Relaxed structures: LaAgZn2

One point defect at a time was put into LaAgZn2: Zn vacancy; La vacancy. The perfect cell has 32 atoms. Its lattice was held, and the atoms relaxed.

LaAgZn2 (Fm-3m), relaxed in r2SCAN+rVV10+SOC:
{"group": "Fm-3m", "cell": {"a": 6.872}, "sites": [["Ag", "4b", 0, 0, 0.5], ["La", "4a", 0, 0, 0], ["Zn", "8c", 0.25, 0.25, 0.25]]}

A neutral Zn vacancy in LaAgZn2 (Fm-3m), 32-atom cell, relaxed in r2SCAN:
{"group": "F-43m", "cell": {"a": 13.832}, "sites": [["Ag", "16e", 0.1267, 0.1267, 0.3733], ["Ag", "16e", 0.1288, 0.1288, 0.8712], ["La", "16e", 0.1185, 0.3815, 0.3815], ["La", "16e", 0.1259, 0.1259, 0.6259], ["Zn", "4b", 0, 0, 0.5], ["Zn", "4c", 0.25, 0.25, 0.25], ["Zn", "4d", 0.25, 0.25, 0.75], ["Zn", "24f", 0, 0, 0.2565], ["Zn", "24g", 0.0056, 0.25, 0.25]]}

A neutral Zn vacancy in LaAgZn2 (Fm-3m), 32-atom cell, relaxed in PBEsol:
{"group": "F-43m", "cell": {"a": 13.655}, "sites": [["Ag", "16e", 0.1266, 0.1266, 0.3734], ["Ag", "16e", 0.1287, 0.1287, 0.8713], ["La", "16e", 0.1178, 0.1178, 0.1178], ["La", "16e", 0.126, 0.126, 0.626], ["Zn", "4b", 0, 0, 0.5], ["Zn", "4c", 0.25, 0.25, 0.25], ["Zn", "4d", 0.25, 0.25, 0.75], ["Zn", "24f", 0, 0, 0.2566], ["Zn", "24g", 0.006, 0.25, 0.25]]}

A neutral Zn vacancy in LaAgZn2 (Fm-3m), 32-atom cell, relaxed in r2SCAN+rVV10+SOC:
{"group": "F-43m", "cell": {"a": 13.744}, "sites": [["Ag", "16e", 0.1267, 0.1267, 0.3733], ["Ag", "16e", 0.1286, 0.1286, 0.8714], ["La", "16e", 0.1181, 0.1181, 0.1181], ["La", "16e", 0.126, 0.126, 0.626], ["Zn", "4b", 0, 0, 0.5], ["Zn", "4c", 0.25, 0.25, 0.25], ["Zn", "4d", 0.25, 0.25, 0.75], ["Zn", "24f", 0, 0, 0.2567], ["Zn", "24g", 0.0058, 0.25, 0.25]]}

A neutral La vacancy in LaAgZn2 (Fm-3m), 32-atom cell, relaxed in r2SCAN:
{"group": "Fm-3m", "cell": {"a": 13.832}, "sites": [["Ag", "8c", 0.25, 0.25, 0.25], ["Ag", "24e", 0, 0, 0.251], ["La", "4b", 0, 0, 0.5], ["La", "24d", 0, 0.25, 0.25], ["Zn", "32f", 0.0978, 0.0978, 0.0978], ["Zn", "32f", 0.1242, 0.1242, 0.3758]]}

A neutral La vacancy in LaAgZn2 (Fm-3m), 32-atom cell, relaxed in PBEsol:
{"group": "Fm-3m", "cell": {"a": 13.655}, "sites": [["Ag", "8c", 0.25, 0.25, 0.25], ["Ag", "24e", 0, 0, 0.2518], ["La", "4b", 0, 0, 0.5], ["La", "24d", 0, 0.25, 0.25], ["Zn", "32f", 0.0992, 0.0992, 0.0992], ["Zn", "32f", 0.1245, 0.1245, 0.3755]]}

A neutral La vacancy in LaAgZn2 (Fm-3m), 32-atom cell, relaxed in r2SCAN+rVV10+SOC:
{"group": "Fm-3m", "cell": {"a": 13.744}, "sites": [["Ag", "8c", 0.25, 0.25, 0.25], ["Ag", "24e", 0, 0, 0.251], ["La", "4b", 0, 0, 0.5], ["La", "24d", 0, 0.25, 0.25], ["Zn", "32f", 0.0982, 0.0982, 0.0982], ["Zn", "32f", 0.1242, 0.1242, 0.3758]]}
